Relaxed structures: Ge3Si3C2

In Ge3Si3C2, a fraction x of the Ge atoms was replaced by Sn. Every composition used one cell of 16 atoms with 6 of these sites, and the atoms and the lattice relaxed.

SnGe2Si3C2 (Cm), relaxed in r2SCAN (VASP):
{"group": "Cm", "cell": {"a": 7.3, "b": 7.17, "c": 10.974, "beta": 109.37}, "sites": [["C", "2a", 0.0636, 0, 0.6516], ["C", "2a", 0.0915, 0.5, 0.6569], ["C", "4b", 0.428, 0.2455, 0.8557], ["Ge", "2a", 0.2689, 0.5, 0.5462], ["Ge", "2a", 0.3024, 0.5, 0.0968], ["Ge", "4b", 0.127, 0.2478, 0.7539], ["Si", "2a", 0.4668, 0.5, 0.9464], ["Si", "2a", 0.4821, 0, 0.9526], ["Si", "4b", 0.1929, 0.2664, 0.3866], ["Si", "4b", 0.3782, 0.267, 0.2556], ["Sn", "2a", 0.275, 0, 0.5395], ["Sn", "2a", 0.2977, 0, 0.1062]]}

SnGe2Si3C2 (Cm), relaxed in PBEsol (VASP):
{"group": "Cm", "cell": {"a": 7.292, "b": 7.044, "c": 11.028, "beta": 109.03}, "sites": [["C", "2a", 0.0647, 0, 0.6524], ["C", "2a", 0.0915, 0.5, 0.6571], ["C", "4b", 0.427, 0.2458, 0.8548], ["Ge", "2a", 0.2726, 0.5, 0.5512], ["Ge", "2a", 0.2987, 0.5, 0.0922], ["Ge", "4b", 0.1276, 0.2483, 0.7551], ["Si", "2a", 0.4654, 0.5, 0.9437], ["Si", "2a", 0.4784, 0, 0.9506], ["Si", "4b", 0.1932, 0.2701, 0.386], ["Si", "4b", 0.3809, 0.2712, 0.2571], ["Sn", "2a", 0.2767, 0, 0.5407], ["Sn", "2a", 0.2947, 0, 0.106]]}

Sn2GeSi3C2 (Pmm2), relaxed in r2SCAN (VASP):
{"group": "Pmm2", "cell": {"a": 3.52, "b": 3.806, "c": 10.782}, "sites": [["C", "1b", 0, 0.5, 0.1486], ["C", "1c", 0.5, 0, 0.3402], ["Ge", "1a", 0, 0, 0.2398], ["Si", "1a", 0, 0, 0.7369], ["Si", "1b", 0, 0.5, 0.62], ["Si", "1d", 0.5, 0.5, 0.0593], ["Sn", "1c", 0.5, 0, 0.9061], ["Sn", "1d", 0.5, 0.5, 0.4491]]}

Sn2GeSi3C2 (Pmm2), relaxed in PBEsol (VASP):
{"group": "Pmm2", "cell": {"a": 3.42, "b": 3.812, "c": 10.912}, "sites": [["C", "1b", 0, 0.5, 0.1501], ["C", "1c", 0.5, 0, 0.3396], ["Ge", "1a", 0, 0, 0.2382], ["Si", "1a", 0, 0, 0.7351], ["Si", "1b", 0, 0.5, 0.6207], ["Si", "1d", 0.5, 0.5, 0.0617], ["Sn", "1c", 0.5, 0, 0.9097], ["Sn", "1d", 0.5, 0.5, 0.4449]]}

Sn5GeSi6C4 (Fmm2), relaxed in PBEsol (VASP):
{"group": "Fmm2", "cell": {"a": 7.184, "b": 7.562, "c": 21.733}, "sites": [["C", "8c", 0, 0.2305, 0.4295], ["C", "8d", 0.2344, 0, 0.3272], ["Ge", "4a", 0, 0, 0.3787], ["Si", "4a", 0, 0, 0.1364], ["Si", "4a", 0, 0, 0.6252], ["Si", "8b", 0.25, 0.25, 0.4717], ["Si", "8c", 0, 0.2396, 0.6899], ["Sn", "4a", 0, 0, 0.8806], ["Sn", "8b", 0.25, 0.25, 0.2727], ["Sn", "8d", 0.2338, 0, 0.0486]]}

Sn3Si3C2 (Pmm2), relaxed in r2SCAN (VASP):
{"group": "Pmm2", "cell": {"a": 3.731, "b": 3.811, "c": 10.922}, "sites": [["C", "1b", 0, 0.5, 0.1325], ["C", "1c", 0.5, 0, 0.3538], ["Si", "1a", 0, 0, 0.7407], ["Si", "1b", 0, 0.5, 0.6217], ["Si", "1d", 0.5, 0.5, 0.0482], ["Sn", "1a", 0, 0, 0.2425], ["Sn", "1c", 0.5, 0, 0.8967], ["Sn", "1d", 0.5, 0.5, 0.464]]}

Sn3Si3C2 (Pmm2), relaxed in PBEsol (VASP):
{"group": "Pmm2", "cell": {"a": 3.719, "b": 3.777, "c": 10.934}, "sites": [["C", "1b", 0, 0.5, 0.1314], ["C", "1c", 0.5, 0, 0.3531], ["Si", "1a", 0, 0, 0.7408], ["Si", "1b", 0, 0.5, 0.6209], ["Si", "1d", 0.5, 0.5, 0.0518], ["Sn", "1a", 0, 0, 0.2422], ["Sn", "1c", 0.5, 0, 0.8971], ["Sn", "1d", 0.5, 0.5, 0.4628]]}
